Relaxed structures: GaP

Films of GaP were cut with (001) or (100) faces. Each has the bulk's composition, and bare surfaces. The in-plane lattice was held at the bulk's, and all atoms relaxed.

GaP (P42/mnm), relaxed in LDA (SIESTA):
{"group": "P4_2/mnm", "cell": {"a": 6.617, "c": 3.84}, "sites": [["Ga", "4f", 0.1759, 0.1759, 0], ["P", "4g", 0.1828, 0.8172, 0]]}

The (001) surface of GaP (P42/mnm), 7.7 Å film, relaxed in LDA (SIESTA):
16
Lattice="6.6175 0 0 0 6.6175 0 0 0 18.7693" pbc="T T F"
P 2.039 2.039 6.315
P 4.579 4.579 6.315
Ga 4.265 2.353 6.906
Ga 2.353 4.265 6.906
Ga 1.222 1.222 8.333
Ga 5.396 5.396 8.333
P 5.45 1.167 8.459
P 1.167 5.45 8.459
P 2.142 2.142 10.31
P 4.476 4.476 10.31
Ga 4.531 2.087 10.436
Ga 2.087 4.531 10.436
Ga 0.956 0.956 11.864
Ga 5.661 5.661 11.864
P 5.348 1.27 12.454
P 1.27 5.348 12.454

The (100) surface of GaP (P42/mnm), 13.3 Å film, relaxed in HSE06 (VASP):
16
Lattice="6.6653 0 0 0 3.8618 0 0 0 23.9459" pbc="T T F"
P 4.666 1.931 6.341
Ga 2.505 1.931 7.007
P 1.255 0 7.398
Ga 5.431 0 7.437
Ga 1.158 0 9.823
P 5.452 0 9.855
P 2.13 1.931 10.743
Ga 4.528 1.931 10.806
Ga 2.137 1.931 13.139
P 4.535 1.931 13.203
P 1.213 0 14.091
Ga 5.507 0 14.123
Ga 1.234 0 16.509
P 5.41 0 16.548
Ga 4.16 1.931 16.939
P 1.999 1.931 17.605

The (100) surface of GaP (P42/mnm), 13.3 Å film, relaxed in PBEsol (VASP):
16
Lattice="6.6418 0 0 0 3.8483 0 0 0 23.9459" pbc="T T F"
P 4.657 1.924 6.372
Ga 2.504 1.924 7.063
P 1.244 0 7.412
Ga 5.411 0 7.478
Ga 1.165 0 9.826
P 5.443 0 9.881
P 2.136 1.924 10.737
Ga 4.522 1.924 10.824
Ga 2.12 1.924 13.122
P 4.506 1.924 13.209
P 1.198 0 14.065
Ga 5.477 0 14.12
Ga 1.231 0 16.468
P 5.398 0 16.534
Ga 4.137 1.924 16.883
P 1.985 1.924 17.574

The (100) surface of GaP (P42/mnm), 13.3 Å film, relaxed in r2SCAN (VASP):
16
Lattice="6.6532 0 0 0 3.8569 0 0 0 23.9459" pbc="T T F"
P 4.674 1.928 6.358
Ga 2.519 1.928 7.024
P 1.272 0 7.405
Ga 5.444 0 7.446
Ga 1.158 0 9.827
P 5.442 0 9.862
P 2.125 1.928 10.744
Ga 4.519 1.928 10.809
Ga 2.134 1.928 13.137
P 4.528 1.928 13.202
P 1.211 0 14.084
Ga 5.496 0 14.119
Ga 1.209 0 16.5
P 5.381 0 16.541
Ga 4.134 1.928 16.922
P 1.979 1.928 17.588

The (100) surface of GaP (P42/mnm), 13.3 Å film, relaxed in LDA (SIESTA):
16
Lattice="6.6175 0 0 0 3.8398 0 0 0 23.9459" pbc="T T F"
P 4.655 1.92 6.386
Ga 2.51 1.92 7.09
P 1.245 0 7.426
Ga 5.395 0 7.502
Ga 1.163 0 9.828
P 5.425 0 9.894
P 2.13 1.92 10.737
Ga 4.507 1.92 10.833
Ga 2.11 1.92 13.113
P 4.487 1.92 13.209
P 1.192 0 14.052
Ga 5.454 0 14.118
Ga 1.223 0 16.444
P 5.373 0 16.52
Ga 4.108 1.92 16.856
P 1.962 1.92 17.56
